CsFe2O3 (C2/m)

The starting structure is that of KPd2O3 (R-3m), with Pd replaced by Fe, and K replaced by Cs.

VASP relaxed the atoms and the lattice in PBE+U, with PBE PAW potentials (O, Fe_pv, Cs_sv), a 520 eV cutoff, Gaussian smearing of 0.05 eV, U = 5.3 eV on Fe d and 5×5×5 k-points along the computed cell's own vectors. r2SCAN was run once at that geometry, with no U, from the same starting spins. The spins are collinear and spin–orbit coupling is left out, so no moment has an orbital part. An atom's moment is the part within a sphere round it, so the atoms' moments needn't add up to the cell's. In a test, such moments on V to Ni lay typically 0.2 to 0.4 μB from measured ordered moments. In a test, a search of spin orders like the one below ended with antiparallel spins for three in four known antiferromagnets, and with parallel ones for seven in eight ferromagnets.

Computing times, on virtual CPUs of a shared server
Method | k-points | Work | Runs | Total CPU time
PBE+U (VASP) | 5×5×5 | 1 cell of 12 atoms, relaxed | 14 | 14 h
r2SCAN (VASP) | 5×5×5 | 1 cell of 12 atoms, fixed geometry | 1 | 87 min
A total includes any relaxation, mostly from another method's geometry, and further runs for band edges, spin states, other properties or references, whose cells and meshes can differ.

A machine-learned potential finds that the relaxed structure, once disturbed, distorts and gains about 18 meV per atom or more. In a metal, r2SCAN tends to overstate moments. The PBE+U formation energy is against the pure elements, each relaxed by the same method but with no U on Fe. It includes the fitted corrections of Wang et al. (2021) that the Materials Project uses: −0.687 eV for each O and −2.256 eV for each Fe. In a test on known compounds, such values lay typically 0.05 eV per atom from measured enthalpies, and over 0.18 in one case of ten. It doesn't show whether the crystal is stable against other compounds.

Net spin moment of the 12-atom cell: PBE+U gives 2.00 μB, r2SCAN gives 2.00 μB
Formation energy: PBE+U gives −1.513 eV/atom
Volume: PBE+U gives 18.90 Å³ per atom

In PBE+U the state given has antiparallel spins that don't cancel, and no gap or one of under 0.1 eV. Its spins started with sizes of 5 μB on Fe. The crystal was first relaxed from a start with parallel spins, and two other patterns of signs were then tried at that geometry. The lower lay 2 meV per atom of Fe below the first state, so it was relaxed in its turn and is the one given. The first had parallel spins, with a net moment of 16.00 μB for this cell. So small a difference leaves the true order open. The relaxation kept the symmetry of the atoms and their starting spins. Any distortions of under 0.02 Å were then averaged out. The crystal started in the space group R-3m and ended in C2/m. That change may belong to this one state at 0 K, and need not be seen in a sample.

The crystal is monoclinic (C2/m). Its 12-atom cell in extended XYZ format, in Å:
12
Lattice="3.1155 1.7701 6.9305 -3.1155 1.7701 6.9305 0 -3.4867 6.9168" pbc="T T T"
O -1.536 -0.779 14.833
O 0 1.695 14.805
O 1.536 -0.779 14.833
O 1.536 0.832 5.945
O 0 -1.642 5.973
O -1.536 0.832 5.945
Fe 1.558 -0.858 6.924
Fe -1.558 -0.858 6.924
Fe 0 1.77 6.931
Fe 0 0 0
Cs 0 0.014 17.253
Cs 0 0.04 3.525

Spin moments in μB, in the same order of atoms:
PBE+U: 0.14 0.11 0.14 0.14 0.11 0.14 −3.48 −3.48 3.73 4.27 0.00 0.00
r2SCAN: 0.13 0.05 0.13 0.13 0.05 0.13 −3.24 −3.24 3.62 4.10 0.00 0.00